Relaxed structures: PdInSn

One point defect at a time was put into PdInSn: Sn-on-In antisite; Sn vacancy. The perfect cell has 27 atoms. Its lattice was held, and the atoms relaxed.

A neutral Sn-on-In antisite in PdInSn (P3m1), 27-atom cell, relaxed in PBE (VASP):
{"group": "R3m", "cell": {"a": 10.29, "c": 19.53}, "sites": [["In", "3a", 0, 0, 0.3409], ["In", "3a", 0, 0, 0.6765], ["In", "18c", 0.0018, 0.334, 0.345], ["Pd", "9b", 0.1074, 0.2148, 0.4454], ["Pd", "9b", 0.1093, 0.2185, 0.7795], ["Pd", "9b", 0.1105, 0.221, 0.1117], ["Sn", "3a", 0, 0, 0.0115], ["Sn", "9b", 0.2202, 0.4403, 0.5432], ["Sn", "9b", 0.2215, 0.443, 0.8767], ["Sn", "9b", 0.2216, 0.4431, 0.2107]]}

A neutral Sn vacancy in PdInSn (P3m1), 27-atom cell, relaxed in PBE (VASP):
26
Lattice="-3.119 -5.1452 6.4401 -5.7904 0 -6.6444 3.119 -5.1452 -6.4401" pbc="T T T"
Sn -3.18 -6.452 -9.341
Sn -3.976 -3.337 -8.795
In -5.803 -0.382 -6.602
In -3.171 -8.374 -6.537
In 0.138 -6.748 -6.481
In -2.748 -5.194 -6.549
In 0.037 -3.474 -6.484
In -5.959 -7.013 -5.885
In -5.626 -3.468 -5.884
Pd -1.679 -6.724 -4.355
Pd -1.891 -3.682 -4.358
Pd -5.261 -9.317 -4.318
Pd -4.326 -5.333 -4.329
Pd 0.851 -5.018 -4.297
Pd -4.03 -1.685 -4.29
Sn -6.877 -5.141 -3.163
Sn -3.852 -7.565 -2.845
Sn -1.59 -1.409 -2.791
Sn -3.902 -3.647 -2.278
Sn -0.778 -8.441 -2.207
Sn -0.954 -5.142 -2.203
In -5.624 -6.659 -0.085
In -3.068 -4.948 0.686
Pd -2.49 -7.229 2.226
Pd -5.461 -4.429 2.187
Pd -2.154 -2.861 2.233
